Tetragonal BaCa3S4 from first principles

The starting structure is a calculated one from the Open Quantum Materials Database.

Our DFT code relaxed the cell in HSE06, with our DFT code's soft PAW datasets, plane waves to 420 eV, Gaussian smearing of 0.02 eV. A copy was also relaxed with r2SCAN (our DFT code), the hybrid CAM-B3LYP+SOC (our DFT code) and the machine-learned potential SevenNet-l3i5+D3(BJ).

Computing times, on virtual CPUs of a shared AMD EPYC server
Method | k-points | One run
HSE06 (our DFT code) | 6×6×2 | 41 s on 2 CPUs
r2SCAN (our DFT code) | 6×6×2 | 20 s on 1 CPU
MVS (VASP) | 6×6×2 | not given
TASK (GPAW) | 6×6×2 | not given
CAM-B3LYP+SOC (our DFT code) | 5×5×2 | 2 min on 4 CPUs
SevenNet-l3i5+D3(BJ) | n/a | under 1 s on 1 CPU
One run is the wall time to compute the 8-atom cell from scratch, at fixed geometry with those k-points, plus any analysis of its bands, orbitals and charges, which differs between methods. Semilocal runs correct the energies, forces and stresses of CAM-B3LYP+SOC (our DFT code) for a coarse k-mesh, and a single run's time leaves them out.

The formation energy's elemental references include the S8 molecule. CAM-B3LYP is a long-range-corrected hybrid that was made for molecules, and leaves out a solid's screening. CAM-B3LYP typically makes a semiconductor's gap 2.5 eV too wide.

The crystal is tetragonal (P4/mmm). Its primitive cell in extended XYZ format, in Å:
8
Lattice="4.2044 0 0 0 4.2044 0 0 0 11.7564" pbc="T T T"
S 2.102 2.102 0
S 2.102 2.102 5.878
S 0 0 3.097
S 0 0 8.659
Ca 0 0 5.878
Ca 2.102 2.102 3.061
Ca 2.102 2.102 8.696
Ba 0 0 0

Ba has 6 S at 2.97 to 3.10 Å; Ca has 6 S at 2.78 to 3.06 Å.

At 0 K, HSE06 finds no imaginary vibration at the zone centre.

Property | Method and value
Band gap (eV) | HSE06 gives 3.17, r2SCAN gives 2.59, CAM-B3LYP+SOC gives 6.02
Formation energy (eV/atom) | HSE06 gives −2.245, r2SCAN gives −2.383, SevenNet-l3i5+D3(BJ) gives −2.218
Volume per atom (Å³) | HSE06 gives 25.98, r2SCAN gives 26.03, CAM-B3LYP+SOC gives 26.34, SevenNet-l3i5+D3(BJ) gives 25.37
Bulk modulus (GPa) | CAM-B3LYP+SOC gives 54, SevenNet-l3i5+D3(BJ) gives 52
Harmonic-mean electron mass (m_e) | r2SCAN gives 0.445
Shear modulus (GPa) | CAM-B3LYP+SOC gives 35, SevenNet-l3i5+D3(BJ) gives 29
Debye temperature from elasticity (K) | CAM-B3LYP+SOC gives 378, SevenNet-l3i5+D3(BJ) gives 344